TiPd2Zn3 (P4mm)

The starting structure is a calculated one from the Open Quantum Materials Database.

Method
The geometry is from r2SCAN (our DFT code, 500 eV cutoff) under symmetry constraints. Single-point runs followed with the hybrid HSE06 (our DFT code). Values from PBEsol (our DFT code) follow a separate relaxation.

Computing times, on virtual CPUs of a shared AMD EPYC server
Method | k-points | One run
r2SCAN (our DFT code) | 12×12×5 | 1.9 min on 1 CPU
r2SCAN (VASP) | 12×12×5 | not given
PBEsol (our DFT code) | 12×12×5 | 70 s on 1 CPU
r2SCAN (our DFT code, second run) | 12×12×5 | 83 s on 1 CPU
HSE06 (our DFT code) | 11×11×5 | 76 s on 12 CPUs
PBEsol+DMFT (w2dynamics) | 12×12×4 | not given
One run is the wall time to compute the 6-atom cell from scratch, at fixed geometry with those k-points, plus any analysis of its bands, orbitals and charges, which differs between methods. DMFT's k-points and times are for primitive cells, which can have fewer atoms, and one run covers its bands and all the iterations of its loop.

r2SCAN tends to overstate a metal's moments. HSE06 tends to make a metal's bands too wide and its moments too large, so a GGA is often nearer to measurement. The density of states is a broadened average over interpolated bands, and can be 20% or more from the value at the Fermi level itself. Bulk TiPd2Zn3 was computed with parallel spins. At its relaxed geometry under PBEsol, one antiparallel start ends within 15 meV per magnetic atom, so the true order is left open. That test may not hold for r2SCAN, which finds much larger moments.

Structure
The crystal is tetragonal (P4mm). Its primitive cell in fractional coordinates:
a, b, c = 3.181, 3.181, 8.604 Å; α, β, γ = 90°, 90°, 90°
Ti 0 0 0.9994
Zn 0 0 0.3351
Zn 0.5 0.5 0.8195
Zn 0.5 0.5 0.4987
Pd 0 0 0.6594
Pd 0.5 0.5 0.1658

Stability
At 0 K, PBEsol finds no imaginary vibration at the zone centre, though the machine-learned potential MACE-MPA-0 finds almost no stiffness against one strain.

Properties
Formation energy (eV/atom): r2SCAN gives −0.431, PBEsol gives −0.418
Spin moment per atom (μB): r2SCAN gives 0.11, HSE06 gives 0.13, PBEsol gives 0.08
Volume per atom (Å³): r2SCAN gives 14.51, PBEsol gives 14.26
Bulk modulus (GPa): PBEsol gives 142
Density of states at E_F (states/eV per atom): r2SCAN gives 0.44, HSE06 gives 0.34, PBEsol gives 0.54
Shear modulus (GPa): PBEsol gives 33

It has no band gap in r2SCAN. It has none in HSE06 either. Local-orbital LDA in the program SIESTA disagrees on the density of states at E_F, giving 0.73 states/eV per atom. Dynamical mean-field theory (PBEsol+DMFT in w2dynamics; U = 5.1 eV and J = 0.7 eV on Pd d; U = 3.7 eV and J = 0.57 eV on Ti d) describes the paramagnet at 600 K. Such results depend on U and J. The paramagnet is a Fermi liquid. It has a mass enhancement of 1.4 and no large unscreened d moment.